Relaxed structures: BaRuPF

In BaRuPF, a fraction x of the P atoms was replaced by As. Every composition used one cell of 16 atoms with 4 of these sites, and the atoms and the lattice relaxed.

BaRuPF (P4/nmm), relaxed in r2SCAN (VASP):
{"group": "P4/nmm", "origin": 2, "cell": {"a": 4.09, "c": 9.329}, "sites": [["Ba", "2c", 0.25, 0.25, 0.6737], ["F", "2b", 0.25, 0.75, 0.5], ["P", "2c", 0.25, 0.25, 0.1204], ["Ru", "2a", 0.25, 0.75, 0]]}

BaRuPF (P4/nmm), relaxed in PBEsol (GPAW):
{"group": "P4/nmm", "origin": 2, "cell": {"a": 4.07, "c": 9.248}, "sites": [["Ba", "2c", 0.25, 0.25, 0.6743], ["F", "2b", 0.25, 0.75, 0.5], ["P", "2c", 0.25, 0.25, 0.1225], ["Ru", "2a", 0.25, 0.75, 0]]}

Ba4Ru4AsP3F4 (I4mm), relaxed in PBEsol (GPAW):
{"group": "I4mm", "cell": {"a": 5.795, "c": 18.487}, "sites": [["As", "2a", 0, 0, 0.1822], ["Ba", "2a", 0, 0, 0.4126], ["Ba", "2a", 0, 0, 0.914], ["Ba", "4b", 0, 0.5, 0.0864], ["F", "8c", 0.2493, 0.2493, 0.4998], ["P", "2a", 0, 0, 0.6898], ["P", "4b", 0, 0.5, 0.3113], ["Ru", "8c", 0.2471, 0.2471, 0.7517]]}

Ba2Ru2AsPF2 (Imma), relaxed in PBEsol (GPAW):
{"group": "Imma", "cell": {"a": 5.83, "b": 5.843, "c": 18.465}, "sites": [["As", "4e", 0, 0.25, 0.8178], ["Ba", "4e", 0, 0.25, 0.0851], ["Ba", "4e", 0, 0.25, 0.5868], ["F", "8f", 0.2485, 0, 0.5], ["P", "4e", 0, 0.25, 0.3104], ["Ru", "8g", 0.25, 0.0072, 0.25]]}

Ba4Ru4As3PF4 (I4mm), relaxed in PBEsol (GPAW):
{"group": "I4mm", "cell": {"a": 5.868, "c": 18.48}, "sites": [["As", "2a", 0, 0, 0.1823], ["As", "4b", 0, 0.5, 0.3173], ["Ba", "2a", 0, 0, 0.4137], ["Ba", "2a", 0, 0, 0.9157], ["Ba", "4b", 0, 0.5, 0.0854], ["F", "8c", 0.2492, 0.2492, 0.5002], ["P", "2a", 0, 0, 0.6894], ["Ru", "8c", 0.2457, 0.2457, 0.7482]]}

BaRuAsF (P4/nmm), relaxed in r2SCAN (VASP):
{"group": "P4/nmm", "origin": 2, "cell": {"a": 4.201, "c": 9.312}, "sites": [["As", "2c", 0.25, 0.25, 0.1326], ["Ba", "2c", 0.25, 0.25, 0.6689], ["F", "2b", 0.25, 0.75, 0.5], ["Ru", "2a", 0.25, 0.75, 0]]}

BaRuAsF (P4/nmm), relaxed in PBEsol (GPAW):
{"group": "P4/nmm", "origin": 2, "cell": {"a": 4.172, "c": 9.245}, "sites": [["As", "2c", 0.25, 0.25, 0.135], ["Ba", "2c", 0.25, 0.25, 0.6695], ["F", "2b", 0.25, 0.75, 0.5], ["Ru", "2a", 0.25, 0.75, 0]]}
